Crystal record: ScPd2Zn2 (P-3m1)

This crystal was derived from ScPd2In2 (P-3m1) by replacing In by Zn.

How was it computed?
The geometry is from r2SCAN (our DFT code, 500 eV cutoff) under symmetry constraints. Values from the hybrid HSE06 (our DFT code) follow a separate relaxation.

Computing times, on virtual CPUs of a shared AMD EPYC server
Method | k-points | One run
r2SCAN (our DFT code) | 9×9×7 | 30 s on 1 CPU
SCAN+rVV10 (VASP) | 9×9×7 | not given
revTPSS (VASP) | 9×9×7 | not given
HSE06 (our DFT code) | 7×7×6 | 60 s on 2 CPUs
One run is the wall time to compute the 5-atom cell from scratch, at fixed geometry with those k-points, plus any analysis of its bands, orbitals and charges, which differs between methods.

A machine-learned potential finds that this structure, once disturbed, distorts and gains at least 89 meV per atom. The plasma energy is the unscreened one, from the bands' slopes on the Fermi surface, which was sampled on a fine grid of its own, and not on the k-mesh. It is not the plasmon's energy, which is shifted by transitions between bands. Among metals that have been measured, Drude fits to optical data mostly come within 10% of such values for simple and noble metals. They are up to about 40% lower for transition metals and their compounds, and lower still for strongly correlated ones. The mean over directions is a root mean square. The product ρλ of resistivity and mean free path follows from the Fermi surface alone, which was sampled on a fine grid of its own, and not on the k-mesh. It assumes one mean free path λ for all electrons, and gives neither ρ nor λ by itself. The smaller it is, the less resistivity a thin film's or wire's surfaces add. As a guide to real films it is rough: among metals that have been measured, fits to resistivity against thickness match it for some, and are larger for most, at times tenfold. The mean over directions is a harmonic one. HSE06 tends to make a metal's bands too wide and its moments too large, so a GGA is often nearer to measurement.

Where are the atoms?
Trigonal, P-3m1 (No. 164), with a = 4.444 Å, c = 5.083 Å
Sc 1a (0, 0, 0)
Pd 2d (1/3, 2/3, 0.161)
Zn 2d (2/3, 1/3, 0.350)

What is known of its stability?
At 0 K, PBEsol in our DFT code finds it unstable against strain.

What does the calculation predict?
Method | Formation energy (eV/atom) | Volume per atom (Å³) | Drude plasma energy (mean over directions), in eV | Resistivity times mean free path, ρλ (mean over directions), in 10⁻¹⁶ Ω m²
r2SCAN | −0.559 | 17.38 | 5.39 | 11.1
HSE06 | −0.662 | 17.74 | n/a | n/a

It has no band gap in r2SCAN. It has none in HSE06 either.